Relaxed structures: MgCu2SnSe4

In MgCu2SnSe4, one Cu atom in 8 was replaced by Zn or Cd. All runs used one cell of 32 atoms, in which the atoms and the lattice relaxed.

MgCu2SnSe4 (Pmn21), relaxed in HSE06:
{"group": "Pmn2_1", "cell": {"a": 8.213, "b": 7.059, "c": 6.721}, "sites": [["Cu", "4b", 0.2497, 0.1725, 0.0005], ["Mg", "2a", 0, 0.3359, 0.4952], ["Se", "2a", 0, 0.3264, 0.8814], ["Se", "2a", 0, 0.6834, 0.3777], ["Se", "4b", 0.248, 0.8476, 0.8642], ["Sn", "2a", 0, 0.6704, 0.997]]}

Zn substituting for Cu in MgCu2SnSe4 (Pmn21), 1 in 8, relaxed in r2SCAN:
32
Lattice="-0.0055 7.066 6.7267 0.0051 -7.0683 6.7292 8.2065 -0.0073 6.7277" pbc="T T T"
Cu 2.049 1.231 3.38
Se 2.02 -1.058 4.27
Sn 0.029 -4.788 6.727
Zn 2.045 -1.192 6.744
Cu 6.171 -1.18 6.72
Mg 4.146 2.371 6.727
Se 4.135 -2.274 7.493
Se 2.1 -6.034 7.699
Se 2.088 1.1 7.681
Se 6.137 1.052 7.679
Mg 8.17 -2.382 10.096
Cu 2.049 1.181 10.116
Cu 6.156 1.19 10.093
Sn 4.137 4.708 10.116
Sn 4.083 -2.33 10.154
Se 0.001 2.231 10.831
Se 8.199 2.234 10.843
Se 4.116 -4.829 10.879
Se 4.101 2.221 10.876
Se 6.172 -1.054 11.03
Se 6.174 6.027 11.036
Se 2.014 -1.047 11.058
Cu 6.128 -1.182 13.442
Cu 2.056 -1.202 13.478
Mg 4.101 2.306 13.453
Sn 8.169 2.336 13.454
Se 4.105 -2.243 14.232
Se 8.199 4.814 14.244
Se 8.171 -2.262 14.267
Se 6.128 1.045 14.405
Cu 6.158 1.199 16.818
Mg 8.204 -2.357 16.87

Zn substituting for Cu in MgCu2SnSe4 (Pmn21), 1 in 8, relaxed in PBEsol:
32
Lattice="-0.0066 7.0229 6.6803 0.0061 -7.0275 6.6852 8.1602 -0.0096 6.6824" pbc="T T T"
Cu 2.039 1.223 3.359
Se 2.003 -1.032 4.24
Sn 0.032 -4.762 6.688
Zn 2.034 -1.185 6.696
Cu 6.137 -1.176 6.677
Mg 4.126 2.363 6.677
Se 4.122 -2.245 7.432
Se 6.1 1.024 7.64
Se 2.082 1.086 7.647
Se 2.093 -6.02 7.663
Mg 8.12 -2.378 10.028
Cu 2.039 1.172 10.049
Cu 6.118 1.182 10.026
Sn 4.058 -2.318 10.092
Sn 4.113 4.677 10.05
Se 0.001 2.19 10.745
Se 4.095 -4.827 10.788
Se 4.078 2.178 10.785
Se 8.152 2.191 10.751
Se 1.997 -1.021 11.001
Se 6.14 -1.028 10.968
Se 6.142 6.012 10.976
Cu 2.041 -1.199 13.39
Cu 6.097 -1.178 13.352
Mg 4.08 2.292 13.36
Sn 8.123 2.319 13.365
Se 4.081 -2.205 14.117
Se 8.151 4.808 14.132
Se 8.113 -2.237 14.159
Se 6.092 1.012 14.324
Cu 6.121 1.188 16.707
Mg 8.156 -2.353 16.76

Zn substituting for Cu in MgCu2SnSe4 (Pmn21), 1 in 8, relaxed in HSE06:
32
Lattice="-0.0039 7.0915 6.7436 0.003 -7.0905 6.7426 8.266 -0.0035 6.7426" pbc="T T T"
Cu 2.065 1.261 3.386
Se 2.048 -1.081 4.267
Sn 0.024 -4.808 6.746
Cu 6.213 -1.204 6.73
Zn 2.058 -1.207 6.755
Mg 4.176 2.39 6.752
Se 4.15 -2.284 7.541
Se 2.091 -6.027 7.686
Se 2.083 1.116 7.667
Se 6.198 1.08 7.668
Mg 8.227 -2.394 10.131
Cu 2.07 1.205 10.136
Cu 6.197 1.219 10.112
Sn 4.165 4.738 10.143
Sn 4.117 -2.327 10.179
Se 4.143 -4.797 10.911
Se 0.007 2.252 10.898
Se 4.131 2.28 10.908
Se 8.256 2.259 10.905
Se 6.204 -1.074 11.029
Se 6.206 6.028 11.033
Se 2.047 -1.072 11.052
Cu 2.065 -1.226 13.505
Cu 6.178 -1.204 13.472
Mg 4.13 2.325 13.492
Sn 8.229 2.341 13.488
Se 4.135 -2.257 14.297
Se 8.246 -2.31 14.299
Se 8.257 4.789 14.288
Se 6.191 1.075 14.411
Mg 8.264 -2.366 16.919
Cu 6.203 1.233 16.856

Cd substituting for Cu in MgCu2SnSe4 (Pmn21), 1 in 8, relaxed in r2SCAN:
32
Lattice="-0.0003 7.0968 6.7477 0.003 -7.1138 6.7655 8.2468 -0.0104 6.7583" pbc="T T T"
Cu 2.064 1.261 3.359
Se 2.021 -1.063 4.148
Se 0 2.232 4.146
Cu 6.23 -1.179 6.747
Mg 4.175 2.407 6.74
Cd 2.049 -1.218 6.792
Se 0.012 4.849 7.522
Se 4.289 -2.376 7.589
Se 2.083 -6.061 7.712
Se 6.148 1.047 7.715
Se 2.094 1.249 7.775
Mg 8.204 -2.418 10.114
Cu 6.192 1.187 10.139
Sn 4.176 4.72 10.117
Sn 4.13 -2.367 10.235
Cu 2.069 1.216 10.221
Se 4.138 -4.883 10.93
Se 4.143 2.226 10.935
Se 2.026 -1.058 11.071
Se 6.228 -1.067 11.072
Se 6.207 6.056 11.088
Sn 8.237 -4.851 13.528
Cu 2.064 -1.207 13.497
Cu 6.124 -1.186 13.477
Mg 4.148 2.264 13.516
Sn 8.202 2.362 13.512
Se 4.109 -2.248 14.253
Se 8.064 -2.374 14.398
Se 6.195 1.02 14.477
Cu 6.197 1.177 16.896
Mg 8.23 -2.404 16.998
Se 8.238 2.226 17.66

Cd substituting for Cu in MgCu2SnSe4 (Pmn21), 1 in 8, relaxed in PBEsol:
32
Lattice="-0.0002 7.0462 6.6984 0.0046 -7.0693 6.7227 8.2024 -0.0144 6.7132" pbc="T T T"
Cu 2.057 1.25 3.339
Se 2.008 -1.04 4.122
Se 0.001 2.188 4.094
Cd 2.038 -1.218 6.747
Cu 6.2 -1.174 6.704
Mg 4.158 2.391 6.69
Se 4.276 -2.347 7.526
Se 0.013 4.841 7.451
Se 2.081 -6.046 7.679
Se 6.11 1.016 7.677
Se 2.094 1.225 7.739
Mg 8.155 -2.417 10.043
Cu 2.061 1.204 10.149
Cu 6.16 1.175 10.069
Sn 4.153 4.684 10.051
Sn 4.107 -2.355 10.169
Se 4.118 -4.878 10.84
Se 4.124 2.184 10.839
Se 2.018 -1.032 11.017
Se 6.196 -1.043 11.01
Se 6.171 6.033 11.023
Sn 8.197 -4.824 13.445
Cu 2.051 -1.206 13.411
Cu 6.09 -1.184 13.387
Mg 4.127 2.242 13.42
Sn 8.159 2.334 13.421
Se 4.085 -2.216 14.146
Se 8.007 -2.338 14.294
Se 6.154 0.985 14.395
Cu 6.162 1.165 16.782
Mg 8.189 -2.4 16.891
Se 8.195 2.172 17.521

Cd substituting for Cu in MgCu2SnSe4 (Pmn21), 1 in 8, relaxed in HSE06:
32
Lattice="-0.0022 7.1249 6.7659 0.0003 -7.1371 6.7786 8.2912 -0.0075 6.771" pbc="T T T"
Cu 2.077 1.289 3.372
Se 2.029 -1.08 4.151
Cu 6.255 -1.207 6.741
Cd 2.053 -1.224 6.79
Mg 4.198 2.43 6.765
Se 4.28 -2.38 7.62
Se 0 4.815 7.558
Se 2.061 -6.056 7.701
Se 6.211 1.071 7.702
Se 2.074 1.258 7.761
Sn 4.189 4.756 10.149
Mg 8.244 -2.435 10.156
Cu 2.082 1.233 10.245
Cu 6.221 1.213 10.159
Sn 4.153 -2.361 10.257
Se 4.157 -4.855 10.966
Se 8.287 2.246 10.977
Se 4.163 2.28 10.961
Se 2.042 -1.084 11.069
Se 6.256 -1.085 11.072
Se 6.238 6.06 11.076
Cu 2.065 -1.235 13.522
Cu 6.169 -1.206 13.5
Mg 4.162 2.291 13.545
Sn 8.246 2.374 13.545
Sn 8.278 -4.864 13.561
Se 4.135 -2.261 14.319
Se 8.137 -2.424 14.429
Se 6.252 1.059 14.48
Cu 6.226 1.213 16.935
Mg 8.276 -2.418 17.046
Se 8.285 2.249 17.753
